Relaxed structures: Zn8S5Se3

In Zn8S5Se3, one Se atom in 6 (site 2 of 2) was replaced by As or Br. All runs used one cell of 32 atoms, in which the atoms and the lattice relaxed.

Zn8S5Se3 (Pmm2), relaxed in r2SCAN:
{"group": "Pmm2", "cell": {"a": 3.883, "b": 15.562, "c": 5.483}, "sites": [["S", "1a", 0, 0, 0.7519], ["S", "2g", 0, 0.2416, 0.7498], ["S", "2h", 0.5, 0.1205, 0.2509], ["Se", "1b", 0, 0.5, 0.75], ["Se", "2h", 0.5, 0.3679, 0.2498], ["Zn", "1c", 0.5, 0, 0.5071], ["Zn", "1d", 0.5, 0.5, 0.4867], ["Zn", "2g", 0, 0.1212, 0.0073], ["Zn", "2g", 0, 0.3665, 0.9855], ["Zn", "2h", 0.5, 0.2401, 0.5089]]}

Zn8S5Se3 (Pmm2), relaxed in r2SCAN+D3(BJ):
{"group": "Pmm2", "cell": {"a": 3.863, "b": 15.482, "c": 5.453}, "sites": [["S", "1a", 0, 0, 0.7518], ["S", "2g", 0, 0.2415, 0.7498], ["S", "2h", 0.5, 0.1205, 0.2508], ["Se", "1b", 0, 0.5, 0.7501], ["Se", "2h", 0.5, 0.3678, 0.2499], ["Zn", "1c", 0.5, 0, 0.5074], ["Zn", "1d", 0.5, 0.5, 0.4862], ["Zn", "2g", 0, 0.1212, 0.0075], ["Zn", "2g", 0, 0.3665, 0.9851], ["Zn", "2h", 0.5, 0.24, 0.5091]]}

As substituting for Se (site 2 of 2) in Zn8S5Se3 (Pmm2), 1 in 6, relaxed in r2SCAN:
{"group": "Amm2", "cell": {"a": 15.599, "b": 7.71, "c": 11.0}, "sites": [["As", "2b", 0.5, 0, 0.6233], ["S", "2a", 0, 0, 0.1232], ["S", "2a", 0, 0, 0.6233], ["S", "4c", 0.2404, 0, 0.6241], ["S", "4c", 0.2418, 0, 0.1242], ["S", "8f", 0.1204, 0.25, 0.8737], ["Se", "2b", 0.5, 0, 0.1244], ["Se", "8f", 0.3676, 0.2479, 0.3746], ["Zn", "4c", 0.1207, 0, 0.496], ["Zn", "4c", 0.1212, 0, 0.9963], ["Zn", "4c", 0.3664, 0, 0.0061], ["Zn", "4c", 0.3686, 0, 0.5142], ["Zn", "4d", 0, 0.2498, 0.7463], ["Zn", "4e", 0.5, 0.246, 0.7584], ["Zn", "8f", 0.2399, 0.2496, 0.7454]]}

As substituting for Se (site 2 of 2) in Zn8S5Se3 (Pmm2), 1 in 6, relaxed in PBEsol:
{"group": "Amm2", "cell": {"a": 15.513, "b": 7.664, "c": 10.93}, "sites": [["As", "2b", 0.5, 0, 0.623], ["S", "2a", 0, 0, 0.1233], ["S", "2a", 0, 0, 0.6234], ["S", "4c", 0.2401, 0, 0.6242], ["S", "4c", 0.2417, 0, 0.1241], ["S", "8f", 0.1203, 0.25, 0.3738], ["Se", "2b", 0.5, 0, 0.1241], ["Se", "8f", 0.3675, 0.2475, 0.3745], ["Zn", "4c", 0.1205, 0, 0.496], ["Zn", "4c", 0.1212, 0, 0.9963], ["Zn", "4c", 0.3662, 0, 0.0061], ["Zn", "4c", 0.368, 0, 0.5145], ["Zn", "4d", 0, 0.2499, 0.7463], ["Zn", "4e", 0.5, 0.2463, 0.7583], ["Zn", "8f", 0.2397, 0.2497, 0.7454]]}

As substituting for Se (site 2 of 2) in Zn8S5Se3 (Pmm2), 1 in 6, relaxed in r2SCAN+D3(BJ):
{"group": "Amm2", "cell": {"a": 15.52, "b": 7.66, "c": 10.951}, "sites": [["As", "2b", 0.5, 0, 0.623], ["S", "2a", 0, 0, 0.1232], ["S", "2a", 0, 0, 0.6232], ["S", "4c", 0.2403, 0, 0.6239], ["S", "4c", 0.2417, 0, 0.1241], ["S", "8f", 0.1203, 0.2499, 0.8736], ["Se", "2b", 0.5, 0, 0.1245], ["Se", "8f", 0.3674, 0.2478, 0.3745], ["Zn", "4c", 0.1206, 0, 0.4959], ["Zn", "4c", 0.1212, 0, 0.9963], ["Zn", "4c", 0.3663, 0, 0.0063], ["Zn", "4c", 0.3684, 0, 0.5142], ["Zn", "4d", 0, 0.2498, 0.7462], ["Zn", "4e", 0.5, 0.2457, 0.7591], ["Zn", "8f", 0.2398, 0.2496, 0.7454]]}

Br substituting for Se (site 2 of 2) in Zn8S5Se3 (Pmm2), 1 in 6, relaxed in r2SCAN:
{"group": "Amm2", "cell": {"a": 15.751, "b": 7.803, "c": 11.025}, "sites": [["Br", "2b", 0.5, 0, 0.6185], ["S", "2a", 0, 0, 0.125], ["S", "2a", 0, 0, 0.6261], ["S", "4c", 0.2365, 0, 0.6271], ["S", "4c", 0.24, 0, 0.1253], ["S", "8f", 0.1195, 0.2496, 0.3756], ["Se", "2b", 0.5, 0, 0.1218], ["Se", "8f", 0.3666, 0.247, 0.8734], ["Zn", "4c", 0.118, 0, 0.4967], ["Zn", "4c", 0.1197, 0, 0.9968], ["Zn", "4c", 0.3517, 0, 0.4985], ["Zn", "4c", 0.3639, 0, 0.0097], ["Zn", "4d", 0, 0.2497, 0.2472], ["Zn", "4e", 0.5, 0.235, 0.2641], ["Zn", "8f", 0.2371, 0.249, 0.2455]]}

Br substituting for Se (site 2 of 2) in Zn8S5Se3 (Pmm2), 1 in 6, relaxed in PBEsol:
{"group": "Amm2", "cell": {"a": 15.644, "b": 7.753, "c": 10.956}, "sites": [["Br", "2b", 0.5, 0, 0.6183], ["S", "2a", 0, 0, 0.125], ["S", "2a", 0, 0, 0.626], ["S", "4c", 0.2364, 0, 0.6272], ["S", "4c", 0.2397, 0, 0.1254], ["S", "8f", 0.1195, 0.2497, 0.3756], ["Se", "2b", 0.5, 0, 0.1214], ["Se", "8f", 0.3664, 0.2468, 0.8734], ["Zn", "4c", 0.1181, 0, 0.4965], ["Zn", "4c", 0.1196, 0, 0.9966], ["Zn", "4c", 0.3524, 0, 0.4992], ["Zn", "4c", 0.3636, 0, 0.0099], ["Zn", "4d", 0, 0.2497, 0.247], ["Zn", "4e", 0.5, 0.2357, 0.2637], ["Zn", "8f", 0.2371, 0.249, 0.2455]]}

Br substituting for Se (site 2 of 2) in Zn8S5Se3 (Pmm2), 1 in 6, relaxed in r2SCAN+D3(BJ):
{"group": "Amm2", "cell": {"a": 15.672, "b": 7.756, "c": 10.958}, "sites": [["Br", "2b", 0.5, 0, 0.6175], ["S", "2a", 0, 0, 0.1251], ["S", "2a", 0, 0, 0.6263], ["S", "4c", 0.2363, 0, 0.6273], ["S", "4c", 0.24, 0, 0.1252], ["S", "8f", 0.1195, 0.2496, 0.3757], ["Se", "2b", 0.5, 0, 0.1214], ["Se", "8f", 0.3666, 0.247, 0.8731], ["Zn", "4c", 0.1179, 0, 0.4967], ["Zn", "4c", 0.1197, 0, 0.9968], ["Zn", "4c", 0.3519, 0, 0.4992], ["Zn", "4c", 0.3639, 0, 0.0096], ["Zn", "4d", 0, 0.2496, 0.2473], ["Zn", "4e", 0.5, 0.2357, 0.2638], ["Zn", "8f", 0.2371, 0.249, 0.2457]]}
